Relaxed structures: Zr2NiCu

Films of Zr2NiCu with (001) faces were cut to different thicknesses. Each has the bulk's composition, and bare surfaces. Indices refer to the conventional cell of the ordered crystal (P21/m). The in-plane lattice was held at the bulk's, and all atoms relaxed.

The (001) surface of Zr2NiCu (P21/m), 5.9 Å film, relaxed in r2SCAN:
8
Lattice="5.4712 0 0 0 4.1725 0 0 0 17.9358" pbc="T T F"
Zr 1.618 1.043 6.55
Ni 4.305 1.043 7.314
Cu 2.817 3.129 7.578
Zr 0.032 3.129 8.454
Zr 2.808 1.043 9.482
Cu 0.023 1.043 10.358
Ni 4.006 3.129 10.622
Zr 1.222 3.129 11.386

The (001) surface of Zr2NiCu (P21/m), 5.9 Å film, relaxed in PBEsol:
8
Lattice="5.396 0 0 0 4.142 0 0 0 17.9358" pbc="T T F"
Zr 1.556 1.035 6.57
Ni 4.251 1.035 7.318
Cu 2.799 3.106 7.566
Zr 0.053 3.106 8.481
Zr 2.748 1.035 9.455
Cu 0.002 1.035 10.37
Ni 3.946 3.106 10.618
Zr 1.245 3.106 11.366

The (001) surface of Zr2NiCu (P21/m), 17.8 Å film, relaxed in r2SCAN:
24
Lattice="5.4712 0 0 0 4.1725 0 0 0 29.8072" pbc="T T F"
Zr 1.323 1.043 6.605
Ni 4.105 1.043 7.257
Cu 2.619 3.129 7.537
Zr 5.313 3.129 8.404
Zr 2.9 1.043 9.403
Cu 0.187 1.043 10.158
Ni 4.197 3.129 10.73
Zr 1.49 3.129 11.456
Zr 4.177 1.043 12.389
Ni 1.445 1.043 13.102
Cu 0.008 3.129 13.667
Zr 2.733 3.129 14.411
Zr 0.317 1.043 15.397
Cu 3.042 1.043 16.14
Ni 1.605 3.129 16.705
Zr 4.344 3.129 17.418
Zr 1.56 1.043 18.351
Ni 4.324 1.043 19.078
Cu 2.863 3.129 19.65
Zr 0.15 3.129 20.405
Zr 3.208 1.043 21.403
Cu 0.43 1.043 22.27
Ni 4.415 3.129 22.55
Zr 1.726 3.129 23.202

The (001) surface of Zr2NiCu (P21/m), 17.8 Å film, relaxed in PBEsol:
24
Lattice="5.396 0 0 0 4.142 0 0 0 29.8072" pbc="T T F"
Zr 1.348 1.035 6.646
Ni 4.104 1.035 7.284
Cu 2.666 3.106 7.555
Zr 5.316 3.106 8.448
Zr 2.884 1.035 9.422
Cu 0.207 1.035 10.195
Ni 4.182 3.106 10.751
Zr 1.51 3.106 11.463
Zr 4.118 1.035 12.408
Ni 1.426 1.035 13.112
Cu 0.018 3.106 13.661
Zr 2.706 3.106 14.412
Zr 0.302 1.035 15.396
Cu 2.99 1.035 16.147
Ni 1.582 3.106 16.696
Zr 4.285 3.106 17.399
Zr 1.498 1.035 18.344
Ni 4.222 1.035 19.056
Cu 2.801 3.106 19.612
Zr 0.124 3.106 20.385
Zr 3.088 1.035 21.359
Cu 0.342 1.035 22.252
Ni 4.3 3.106 22.523
Zr 1.66 3.106 23.161
